Orthorhombic Y4Sb3Se from first principles

This crystal was derived from Sc4Sb3Se (Pmm2) by replacing Sc by Y.

How was it computed?
VASP relaxed the cell in r2SCAN, with PBE PAW potentials (Se, Y_sv, Sb), a 500 eV cutoff, Gaussian smearing of 0.1 eV. A copy was also relaxed with PBEsol (VASP) and the machine-learned potential PET-OMat-S.

Computing times, on virtual CPUs of a shared AMD EPYC server
Method | k-points | One run
r2SCAN (VASP) | 9×5×5 | 3.5 min on 4 CPUs
PBEsol (VASP) | 9×5×5 | 3.1 min on 2 CPUs
mBEEF (VASP) | 9×5×5 | 3.5 min on 6 CPUs
PET-OMat-S | n/a | under 1 s on 1 CPU
One run is the wall time to compute the 8-atom cell from scratch, at fixed geometry with those k-points, plus any analysis of its bands, orbitals and charges, which differs between methods.

The density of states is a broadened average over interpolated bands, and can be 20% or more from the value at the Fermi level itself.

Where are the atoms?
data_Y4Sb3Se
_symmetry_space_group_name_H-M 'Pmm2'
_symmetry_Int_Tables_number 25
_cell_length_a 4.301
_cell_length_b 7.334
_cell_length_c 7.447
_cell_angle_alpha 90
_cell_angle_beta 90
_cell_angle_gamma 90
loop_
_atom_site_label
_atom_site_fract_x
_atom_site_fract_y
_atom_site_fract_z
Y1 0 0.2523 0.9967
Y2 0.5 0.2509 0.4909
Se1 0.5 0.5 0.161
Sb1 0 0 0.326
Sb2 0 0.5 0.6608
Sb3 0.5 0 0.829

What is known of its stability?
At 0 K, PET-OMat-S finds no imaginary vibration in a supercell of 16 atoms.

What does the calculation predict?
Property | r2SCAN | PBEsol | PET-OMat-S
Formation energy (eV/atom) | −1.496 | −1.283 | −1.258
Volume per atom (Å³) | 29.36 | 28.20 | 29.38
Bulk modulus (GPa) | n/a | n/a | 58
Density of states at E_F (states/eV per atom) | 0.34 | 0.35 | n/a

It has no band gap in r2SCAN, and the states at the Fermi level are mainly Y d.